Monoclinic W2HfS5Te from first principles

This crystal was built from W2SnS5Te (Cm; itself made from WS2 by substitution) by replacing Sn by Hf.

HSE06+D3: hybrid DFT (VASP), gave the structure
r2SCAN+D3(BJ): meta-GGA DFT (VASP), relaxed for itself
PET-MAD-S 1.6+D3(BJ): machine-learned potential, relaxed for itself

Computing times, on virtual CPUs of a shared AMD EPYC server
Method | k-points | One run
HSE06+D3 (VASP) | 5×2×5 | 20 min on 16 CPUs
r2SCAN+D3(BJ) (VASP) | 8×4×8 | 3.8 min on 2 CPUs
r2SCAN+rVV10 (VASP) | 8×4×8 | 7.4 min on 1 CPU
HLE17 (VASP) | 8×4×8 | 27 min on 1 CPU
Hartree-Fock (VASP) | 5×2×5 | 20 min on 16 CPUs
PET-MAD-S 1.6+D3(BJ) | n/a | under 1 s on 1 CPU
One run is the wall time to compute the 9-atom cell from scratch, at fixed geometry with those k-points, plus any analysis of its bands, orbitals and charges, which differs between methods. Semilocal runs correct the energies, forces and stresses of HSE06+D3 (VASP) for a coarse k-mesh, and a single run's time leaves them out.

Spin-orbit coupling is left out of the properties listed below, though the crystal holds Te and W. The formation energy's elemental references include the S8 molecule. HSE06+D3 (VASP): In tests on layered crystals, this functional mostly had a layer's own lattice within 1%, but put the layers 2 to 3% too far apart. The HSE06+D3 k-mesh is coarse, which can put its gap about 0.05 eV off.

The crystal is monoclinic (Cm). Its primitive cell in extended XYZ format, in Å:
9
Lattice="0 3.3075 0 -3.1205 0 7.028 8.0675 -1.6538 0.0884" pbc="T T T"
S 6.33 0 0.25
S -2.332 1.654 5.336
S -0.242 0 2.319
S 2.362 0 0.534
S 3.965 1.654 3.229
Hf 1.613 1.654 2.213
Te 1.271 1.654 5.091
W 3.432 0 4.937
W 4.941 1.654 7

Band gap (eV): HSE06+D3 gives 0.78, r2SCAN+D3(BJ) gives 0.33
Formation energy (eV/atom): r2SCAN+D3(BJ) gives −0.991, PET-MAD-S 1.6+D3(BJ) gives −1.056
Volume per atom (Å³): HSE06+D3 gives 20.94, r2SCAN+D3(BJ) gives 20.88, PET-MAD-S 1.6+D3(BJ) gives 20.80
Bulk modulus (GPa): PET-MAD-S 1.6+D3(BJ) gives 40

In HSE06+D3 the gap is indirect; the valence edge is mainly W d and S p. Hartree-Fock typically makes a semiconductor's gap 5.9 eV too wide. Hartree-Fock in the program VASP disagrees on the band gap, giving 5.59 eV. Local-orbital vdW-DF2 in the program SIESTA disagrees on the volume per atom, giving 23.57 Å³.

At 0 K, PET-MAD-S 1.6+D3(BJ) finds no imaginary vibration in a supercell of 36 atoms.